Relaxed structures: GeSb2Se2Te2

In GeSb2Se2Te2, one Ge atom in 4 was replaced by Ga, In or Bi. All runs used one cell of 28 atoms, in which the atoms and the lattice relaxed.

Ga substituting for Ge in GeSb2Se2Te2 (R3m), 1 in 4, relaxed in rev-vdW-DF2 (VASP):
{"group": "R3m", "cell": {"a": 8.291, "c": 39.674}, "sites": [["Ga", "3a", 0, 0, 0.4324], ["Ge", "9b", 0.1668, 0.3336, 0.7632], ["Sb", "3a", 0, 0, 0.0091], ["Sb", "3a", 0, 0, 0.571], ["Sb", "9b", 0.0003, 0.5001, 0.0074], ["Sb", "9b", 0.0015, 0.5008, 0.5691], ["Se", "3a", 0, 0, 0.1284], ["Se", "3a", 0, 0, 0.7138], ["Se", "9b", 0.1674, 0.3349, 0.4616], ["Se", "9b", 0.1691, 0.3382, 0.0479], ["Te", "3a", 0, 0, 0.2907], ["Te", "3a", 0, 0, 0.8569], ["Te", "9b", 0.1672, 0.3344, 0.1919], ["Te", "9b", 0.1673, 0.3345, 0.6248]]}

In substituting for Ge in GeSb2Se2Te2 (R3m), 1 in 4, relaxed in rev-vdW-DF2 (VASP):
{"group": "R3m", "cell": {"a": 8.335, "c": 39.755}, "sites": [["Ge", "9b", 0.168, 0.336, 0.9032], ["In", "3a", 0, 0, 0.5693], ["Sb", "3a", 0, 0, 0.4298], ["Sb", "3a", 0, 0, 0.9926], ["Sb", "9b", 0.1668, 0.3336, 0.3261], ["Sb", "9b", 0.1671, 0.3342, 0.7637], ["Se", "3a", 0, 0, 0.2867], ["Se", "3a", 0, 0, 0.8717], ["Se", "9b", 0.0042, 0.5021, 0.2863], ["Se", "9b", 0.0143, 0.5072, 0.8707], ["Te", "3a", 0, 0, 0.1416], ["Te", "3a", 0, 0, 0.7091], ["Te", "9b", 0.0002, 0.5001, 0.7087], ["Te", "9b", 0.1671, 0.3342, 0.4744]]}

Bi substituting for Ge in GeSb2Se2Te2 (R3m), 1 in 4, relaxed in rev-vdW-DF2 (VASP):
{"group": "R3m", "cell": {"a": 8.389, "c": 39.842}, "sites": [["Bi", "3a", 0, 0, 0.4292], ["Ge", "9b", 0.1669, 0.3339, 0.7629], ["Sb", "3a", 0, 0, 0.003], ["Sb", "3a", 0, 0, 0.5672], ["Sb", "9b", 0, 0.5, 0.0082], ["Sb", "9b", 0.1673, 0.3345, 0.9041], ["Se", "3a", 0, 0, 0.1277], ["Se", "3a", 0, 0, 0.7137], ["Se", "9b", 0.0022, 0.5011, 0.7132], ["Se", "9b", 0.1752, 0.3503, 0.4629], ["Te", "3a", 0, 0, 0.2921], ["Te", "3a", 0, 0, 0.8609], ["Te", "9b", 0.0044, 0.5022, 0.2914], ["Te", "9b", 0.0052, 0.5026, 0.8594]]}
